Relaxed structures: HfRhPb

A uniaxial stress strained HfRhPb along [100]. Positive strain is tensile. The atoms and the rest of the lattice relaxed, so that the only stress is the imposed one.

HfRhPb (Pnma), -0.75% uniaxial strain along [100], relaxed in r2SCAN:
{"group": "Pnma", "cell": {"a": 6.894, "b": 4.276, "c": 8.197}, "sites": [["Hf", "4c", 0.0301, 0.25, 0.7509], ["Pb", "4c", 0.2103, 0.25, 0.084], ["Rh", "4c", 0.1143, 0.25, 0.4176]]}

HfRhPb (Pnma), -0.75% uniaxial strain along [100], relaxed in PBEsol:
{"group": "Pnma", "cell": {"a": 6.754, "b": 4.254, "c": 8.194}, "sites": [["Hf", "4c", 0.0326, 0.25, 0.7508], ["Pb", "4c", 0.2067, 0.25, 0.0848], ["Rh", "4c", 0.1185, 0.25, 0.4189]]}

HfRhPb (Pnma), +0.75% uniaxial strain along [100], relaxed in r2SCAN:
{"group": "Pnma", "cell": {"a": 6.998, "b": 4.259, "c": 8.163}, "sites": [["Hf", "4c", 0.0294, 0.25, 0.7519], ["Pb", "4c", 0.2123, 0.25, 0.0842], ["Rh", "4c", 0.1117, 0.25, 0.4175]]}

HfRhPb (Pnma), +0.75% uniaxial strain along [100], relaxed in PBEsol:
{"group": "Pnma", "cell": {"a": 6.857, "b": 4.231, "c": 8.164}, "sites": [["Hf", "4c", 0.0322, 0.25, 0.7521], ["Pb", "4c", 0.2088, 0.25, 0.085], ["Rh", "4c", 0.1157, 0.25, 0.4188]]}

HfRhPb (Pnma), +1.5% uniaxial strain along [100], relaxed in r2SCAN:
{"group": "Pnma", "cell": {"a": 7.051, "b": 4.25, "c": 8.146}, "sites": [["Hf", "4c", 0.029, 0.25, 0.7523], ["Pb", "4c", 0.2131, 0.25, 0.0842], ["Rh", "4c", 0.1104, 0.25, 0.4175]]}

HfRhPb (Pnma), +1.5% uniaxial strain along [100], relaxed in PBEsol:
{"group": "Pnma", "cell": {"a": 6.908, "b": 4.221, "c": 8.149}, "sites": [["Hf", "4c", 0.0319, 0.25, 0.7526], ["Pb", "4c", 0.2098, 0.25, 0.0851], ["Rh", "4c", 0.1144, 0.25, 0.4188]]}

HfRhPb (Pnma), +1.5% uniaxial strain along [100], other dimensions held, relaxed in r2SCAN:
{"group": "Pnma", "cell": {"a": 7.051, "b": 4.266, "c": 8.18}, "sites": [["Hf", "4c", 0.0288, 0.25, 0.7513], ["Pb", "4c", 0.2127, 0.25, 0.0839], ["Rh", "4c", 0.1101, 0.25, 0.4173]]}

HfRhPb (Pnma), +1.5% uniaxial strain along [100], other dimensions held, relaxed in PBEsol:
{"group": "Pnma", "cell": {"a": 6.908, "b": 4.242, "c": 8.179}, "sites": [["Hf", "4c", 0.0313, 0.25, 0.7514], ["Pb", "4c", 0.2094, 0.25, 0.0847], ["Rh", "4c", 0.1141, 0.25, 0.4187]]}
